Relaxed structures from a DFT study of Pb on Zr's site in ZrO2 (P42/nmc)

They can include metastable forms and reference structures, such as a clean host or a free molecule. Learned potentials proposed many of the starting structures, and made any amorphous part.

A periodic cell (O40PbZr19, charge -1, net moment 1 μB), relaxed in DD-RSH-CAM:
60
Lattice="3.6008 7.2017 -5.2272 3.6008 7.2017 5.2272 7.2017 -3.6008 -5.2272" pbc="T T T"
O 9.874 2.604 -8.145
O 8.132 4.547 -7.543
Zr 6.314 4.519 -6.513
Zr 9.884 4.513 -6.496
O 6.358 2.705 -5.542
O 9.825 2.708 -5.54
O 6.332 6.328 -5.52
O 9.846 6.326 -5.534
O 13.529 9.869 -5.517
O 8.087 8.134 -4.96
O 8.102 0.898 -4.918
O 4.597 4.501 -4.917
O 8.078 4.516 -4.92
O 11.583 8.125 -4.915
Zr 8.085 -0.923 -3.942
Zr 4.462 2.712 -3.891
Zr 8.092 2.708 -3.915
Zr 4.477 6.297 -3.926
Zr 8.093 6.334 -3.939
Zr 11.682 6.32 -3.903
Zr 8.106 9.919 -3.925
Zr 11.692 9.908 -3.916
O 6.295 -0.783 -2.917
O 2.665 2.706 -2.873
O 6.281 2.698 -2.915
O 9.901 2.72 -2.916
O 6.29 6.192 -2.944
O 9.885 6.203 -2.916
O 6.289 10.026 -2.943
O 9.911 10.018 -2.918
O 4.364 8.108 -2.434
O 8.218 8.114 -2.436
O 4.471 0.95 -2.313
O 8.094 0.976 -2.292
O 8.091 4.443 -2.293
O 4.473 4.464 -2.299
O 11.653 8.074 -2.315
O 8.11 11.756 -2.299
Zr 2.687 0.905 -1.306
Zr 6.282 0.93 -1.321
Zr 2.667 4.497 -1.286
Zr 6.287 4.502 -1.338
Zr 9.902 4.484 -1.322
Pb 6.292 8.103 -1.303
Zr 9.898 8.1 -1.27
Zr 6.299 11.719 -1.338
O 2.65 2.686 -0.291
O 6.253 2.747 -0.291
O 9.935 6.289 -0.307
O 6.293 6.18 -0.172
O 6.286 10.036 -0.173
O 0.891 0.881 0.268
O 4.381 4.513 0.31
O 8.197 4.488 0.311
O 4.373 8.108 0.336
O 8.207 8.111 0.337
Zr 4.52 6.304 1.337
Zr 8.1 6.294 1.318
O 6.317 6.313 2.353
O 4.508 8.07 2.912

A periodic cell (O40PbZr19, charge -2), relaxed in DD-RSH-CAM:
60
Lattice="3.6008 7.2017 -5.2272 3.6008 7.2017 5.2272 7.2017 -3.6008 -5.2272" pbc="T T T"
O 9.854 2.495 -8.159
O 8.177 4.59 -7.538
Zr 6.347 4.525 -6.49
Zr 9.894 4.525 -6.458
O 6.411 2.697 -5.565
O 9.769 2.718 -5.559
O 6.379 6.34 -5.508
O 9.806 6.349 -5.547
O 13.564 9.819 -5.519
O 8.063 8.166 -4.997
O 8.102 0.887 -4.897
O 4.709 4.499 -4.896
O 8.075 4.529 -4.897
O 11.462 8.146 -4.894
Zr 8.08 -0.963 -3.959
Zr 8.104 6.377 -3.959
Zr 4.419 2.718 -3.873
Zr 8.091 2.707 -3.915
Zr 4.457 6.287 -3.934
Zr 11.673 6.34 -3.904
Zr 8.13 9.924 -3.931
Zr 11.696 9.905 -3.917
O 6.297 -0.667 -2.942
O 6.269 2.698 -2.937
O 9.912 2.72 -2.934
O 9.883 6.088 -2.938
O 6.289 6.165 -2.946
O 6.295 10.054 -2.947
O 9.934 10.141 -2.941
O 2.626 2.682 -2.836
O 4.231 8.105 -2.528
O 8.36 8.125 -2.528
O 4.458 1.007 -2.323
O 8.103 1.027 -2.27
O 4.444 4.425 -2.289
O 8.081 4.387 -2.269
O 11.608 8.041 -2.313
O 8.136 11.798 -2.289
Zr 6.268 4.505 -1.379
Zr 6.313 11.706 -1.378
Zr 2.69 0.906 -1.304
Zr 6.275 0.959 -1.346
Zr 2.635 4.49 -1.26
Zr 9.909 4.45 -1.342
Pb 6.295 8.108 -1.302
Zr 9.893 8.086 -1.227
O 2.594 2.674 -0.282
O 6.214 2.791 -0.295
O 9.976 6.263 -0.319
O 6.301 6.041 -0.078
O 6.278 10.172 -0.079
O 0.912 0.845 0.229
O 4.266 4.515 0.333
O 8.317 4.466 0.333
O 4.347 8.107 0.338
O 8.234 8.107 0.34
Zr 8.109 6.271 1.322
Zr 4.56 6.294 1.356
O 6.352 6.34 2.391
O 4.522 8.018 2.902

A periodic cell (O40PbZr19, charge +1, net moment 1 μB), relaxed in DD-RSH-CAM:
60
Lattice="3.6008 7.2017 -5.2272 3.6008 7.2017 5.2272 7.2017 -3.6008 -5.2272" pbc="T T T"
O 9.895 2.726 -8.141
O 8.092 4.49 -7.589
Zr 9.854 4.488 -6.567
Zr 6.311 4.489 -6.55
O 6.324 2.716 -5.517
O 9.931 2.697 -5.512
O 6.274 6.262 -5.526
O 9.899 6.298 -5.524
O 13.489 9.931 -5.524
O 4.41 4.454 -4.956
O 8.126 4.487 -4.98
O 8.1 8.075 -4.962
O 8.108 0.91 -4.95
O 11.722 8.151 -4.945
Zr 8.13 9.858 -3.955
Zr 8.112 -0.896 -3.934
Zr 4.525 2.688 -3.899
Zr 8.112 2.702 -3.925
Zr 4.497 6.267 -3.938
Zr 8.144 6.268 -3.948
Zr 11.742 6.45 -3.855
Zr 11.705 9.973 -3.945
O 6.303 -0.922 -2.906
O 9.898 2.643 -2.893
O 2.728 2.722 -2.879
O 6.312 2.737 -2.899
O 6.328 6.236 -2.947
O 9.923 6.295 -2.903
O 9.915 9.904 -2.916
O 6.329 9.961 -2.929
O 8.139 4.487 -2.353
O 8.174 8.098 -2.388
O 4.502 0.904 -2.337
O 8.083 0.887 -2.327
O 4.51 4.525 -2.328
O 4.488 8.098 -2.314
O 11.727 8.076 -2.338
O 8.113 11.745 -2.335
Pb 6.367 8.101 -1.412
Zr 2.693 0.879 -1.288
Zr 6.295 0.884 -1.312
Zr 2.733 4.496 -1.295
Zr 6.327 4.498 -1.343
Zr 9.935 4.52 -1.314
Zr 9.951 8.111 -1.276
Zr 6.28 11.728 -1.317
O 2.702 2.692 -0.293
O 6.3 2.696 -0.307
O 9.948 6.299 -0.289
O 6.192 6.356 -0.252
O 6.165 9.842 -0.243
O 0.922 0.889 0.316
O 4.512 4.462 0.275
O 8.04 4.557 0.253
O 8.2 8.11 0.294
O 4.333 8.111 0.406
Zr 8.124 6.333 1.315
Zr 4.525 6.16 1.374
O 6.328 6.289 2.332
O 4.514 8.078 2.928
